Relaxed structures: Ca3YHf2As6

One point defect at a time was put into Ca3YHf2As6: Ca vacancy (site 2 of 2); As vacancy (site 2 of 2); Hf vacancy. The perfect cell has 36 atoms. Its lattice was held, and the atoms relaxed.

A neutral Ca vacancy (site 2 of 2) in Ca3YHf2As6 (C2/m), 36-atom cell, relaxed in r2SCAN:
35
Lattice="-1.1406 -6.0197 -6.8117 -1.1406 6.0197 -6.8117 9.2701 0 -6.8124" pbc="T T T"
As 4.783 -0.003 -18.578
As 6.866 -0.003 -15.481
Ca 8.125 -1.963 -13.608
Ca 4.607 -0.039 -13.615
Ca 1.189 1.872 -13.624
As 5.75 -2.092 -11.762
As -1.178 2.068 -11.764
As 5.78 2.087 -11.786
As 2.288 3.927 -11.806
As 2.231 -3.847 -11.75
As -1.163 -2.099 -11.715
As 2.423 -0.036 -11.717
Hf 0.019 -4.009 -10.193
Hf 6.965 -4 -10.218
Hf 3.487 -2.008 -10.195
Y 0.033 0 -10.195
Y 6.965 -0.003 -10.218
Hf 3.5 2.01 -10.242
Hf 6.965 3.994 -10.218
As 4.697 -3.952 -8.672
As 8.179 -2.092 -8.675
As 4.556 0.02 -8.671
As 1.287 2.172 -8.686
As 4.681 3.92 -8.721
As 1.23 -2.093 -8.629
As 8.15 2.087 -8.65
Ca 5.804 -1.963 -6.828
Ca 2.33 0.066 -6.812
Ca -1.087 1.99 -6.825
Ca 5.746 1.99 -6.799
Ca -1.088 5.981 -6.821
As 0.104 0.02 -4.953
Hf 1.172 -2.008 -3.429
Y 4.626 0 -3.429
As 2.236 -0.036 -1.906

A neutral Ca vacancy (site 2 of 2) in Ca3YHf2As6 (C2/m), 36-atom cell, relaxed in PBEsol:
35
Lattice="-1.1249 -5.943 -6.7546 -1.1249 5.943 -6.7546 9.1487 0 -6.7562" pbc="T T T"
As 4.723 -0.004 -18.435
As 6.775 -0.004 -15.341
Ca 8.019 -1.935 -13.49
Ca 4.542 -0.042 -13.503
Ca 1.175 1.84 -13.51
As 2.185 -3.774 -11.677
As 5.676 -2.062 -11.674
As -1.158 2.033 -11.674
As 5.708 2.056 -11.703
As 2.259 3.879 -11.726
As -1.119 -2.066 -11.617
As 2.37 -0.061 -11.637
Hf 3.452 1.977 -10.177
Hf 0.023 -3.967 -10.088
Hf 6.874 -3.948 -10.133
Hf 3.446 -1.985 -10.103
Y 0.036 0.014 -10.084
Y 6.874 -0.003 -10.133
Hf 6.874 3.944 -10.133
As 4.633 -3.91 -8.591
As 8.072 -2.062 -8.592
As 4.498 0.023 -8.597
As 8.04 2.056 -8.564
As 1.289 2.169 -8.588
As 4.593 3.877 -8.648
As 1.215 -2.064 -8.539
Ca 5.729 -1.935 -6.776
Ca 2.3 0.064 -6.755
Ca -1.069 1.965 -6.762
Ca -1.067 5.901 -6.761
Ca 5.668 1.965 -6.748
As 0.102 0.023 -4.914
Hf 1.153 -1.985 -3.408
Y 4.563 0.014 -3.426
As 2.23 -0.061 -1.873

A neutral As vacancy (site 2 of 2) in Ca3YHf2As6 (C2/m), 36-atom cell, relaxed in r2SCAN:
35
Lattice="-1.1406 -6.0197 -6.8117 -1.1406 6.0197 -6.8117 9.2701 0 -6.8124" pbc="T T T"
As 4.825 0.043 -18.58
As 6.887 0.052 -15.554
As 7.052 -3.946 -15.457
Ca 8.065 -1.879 -13.713
Ca 1.211 -1.982 -13.608
Ca 4.673 -0.027 -13.608
Ca 1.322 1.975 -13.629
As 2.294 -3.933 -11.774
As -1.171 -2.051 -11.787
As 5.801 -2.13 -11.775
As 2.407 0.007 -11.765
As 5.763 2.091 -11.788
As 2.231 3.931 -11.751
Hf 3.482 -1.984 -10.26
Y 6.964 -0.008 -10.236
Hf 3.523 2.018 -10.193
Hf 6.949 3.972 -10.22
Hf 6.7 -4.015 -10.066
Y 0.1 -0.13 -10.114
Hf 0.18 4.246 -10.034
As 8.196 -2.176 -8.797
As 4.55 -0.013 -8.681
As 1.178 2.105 -8.728
As 4.701 3.941 -8.671
As 1.134 -5.924 -8.583
As 4.631 -3.933 -8.62
As 1.239 -2.147 -8.617
Ca 9.166 -0.164 -6.945
Ca 5.792 -1.944 -6.794
Ca 2.338 0.012 -6.805
Ca -1.138 1.958 -6.823
Ca 5.799 1.96 -6.828
As 0.118 -0.06 -4.953
Hf 1.145 2.042 -3.461
Y 4.65 -0.01 -3.44

A neutral As vacancy (site 2 of 2) in Ca3YHf2As6 (C2/m), 36-atom cell, relaxed in PBEsol:
35
Lattice="-1.1249 -5.943 -6.7546 -1.1249 5.943 -6.7546 9.1487 0 -6.7562" pbc="T T T"
As 4.754 0.037 -18.432
As 6.96 3.801 -15.455
As 6.799 0.042 -15.406
As 6.955 -3.9 -15.325
Ca 7.978 -1.877 -13.579
Ca 1.193 -1.944 -13.497
Ca 4.61 -0.024 -13.496
Ca 1.275 1.951 -13.504
As 2.267 -3.887 -11.696
As 5.724 -2.099 -11.687
As -1.153 -2.026 -11.7
As 2.376 0.008 -11.672
As 5.692 2.055 -11.698
As 2.214 3.889 -11.666
Hf 3.436 -1.967 -10.17
Y 0.081 -0.101 -10.052
Y 6.876 -0.013 -10.149
Hf 3.472 1.994 -10.115
Hf 6.863 3.926 -10.135
Hf 6.63 -3.967 -9.994
Hf 0.169 4.17 -9.966
As 4.497 -0.013 -8.604
As 1.168 2.072 -8.633
As 4.636 3.894 -8.586
As 1.125 -5.848 -8.518
As 4.564 -3.886 -8.538
As 1.219 -2.105 -8.547
Ca 9.065 -0.138 -6.872
Ca 2.307 0.008 -6.754
Ca -1.123 1.926 -6.761
Ca 5.725 1.93 -6.771
Ca 5.723 -1.92 -6.744
As 0.115 -0.056 -4.918
Y 4.589 -0.006 -3.408
Hf 1.136 2.014 -3.427

A neutral Hf vacancy in Ca3YHf2As6 (C2/m), 36-atom cell, relaxed in r2SCAN:
35
Lattice="-1.1406 -6.0197 -6.8117 -1.1406 6.0197 -6.8117 9.2701 0 -6.8124" pbc="T T T"
As 4.774 0.024 -18.594
Hf 5.826 2.015 -17.009
As 6.879 0.016 -15.489
As 7.025 3.911 -15.474
Ca 1.175 1.95 -13.671
Ca 4.659 -0.001 -13.624
Ca 1.178 -1.995 -13.524
As 5.788 -2.103 -11.789
As 2.44 0.016 -11.759
As 5.746 2.086 -11.766
As 2.294 3.911 -11.774
As 2.361 -3.896 -11.681
As -1.254 -2.027 -11.727
Hf 3.52 -1.996 -10.207
Y 0.024 0.017 -10.218
Y 6.957 -0.014 -10.228
Hf 3.493 2.015 -10.239
Hf 0.024 3.978 -10.218
Hf 6.939 4.024 -10.229
Y 3.502 6.006 -10.208
As 8.099 2.124 -8.755
As 4.713 -3.933 -8.67
As 1.303 -2.027 -8.709
As 4.545 0.024 -8.653
As 1.25 2.084 -8.634
As 4.671 3.917 -8.647
Ca -1.129 -1.995 -6.911
Ca 9.241 0.055 -6.913
Ca 5.8 -1.964 -6.812
Ca -1.126 1.95 -6.765
Ca 5.8 1.973 -6.812
Ca 2.358 0.055 -6.711
As -0.061 -3.936 -4.99
As 0.09 -0.111 -4.919
As 2.24 -0.111 -1.892

A neutral Hf vacancy in Ca3YHf2As6 (C2/m), 36-atom cell, relaxed in PBEsol:
35
Lattice="-1.1249 -5.943 -6.7546 -1.1249 5.943 -6.7546 9.1487 0 -6.7562" pbc="T T T"
As 4.715 0.021 -18.446
Hf 5.75 1.99 -16.866
As 6.796 0.016 -15.351
As 6.934 3.865 -15.331
Ca 1.158 1.923 -13.557
Ca 4.599 0 -13.51
Ca 1.158 -1.951 -13.431
As 5.715 -2.072 -11.703
As 2.403 0.016 -11.67
As 5.679 2.055 -11.675
As 2.264 3.865 -11.689
As 2.278 -3.852 -11.573
As -1.203 -2.042 -11.596
Hf 3.449 1.99 -10.154
Hf 3.479 -1.97 -10.128
Y 0.025 0.026 -10.132
Y 6.861 -0.015 -10.135
Hf 0.025 3.918 -10.132
Hf 6.845 3.973 -10.138
Y 3.463 5.928 -10.131
As 1.253 -2.042 -8.668
As 8.045 2.091 -8.693
As 4.645 -3.888 -8.591
As 4.483 0.021 -8.575
As 1.233 2.055 -8.551
As 4.609 3.871 -8.563
Ca -1.108 -1.951 -6.833
Ca 5.724 -1.937 -6.756
Ca 9.133 0.037 -6.838
Ca 5.724 1.941 -6.756
Ca 2.315 0.037 -6.673
Ca -1.108 1.923 -6.707
As -0.059 -3.888 -4.958
As 0.11 -0.058 -4.839
As 2.19 -0.058 -1.916
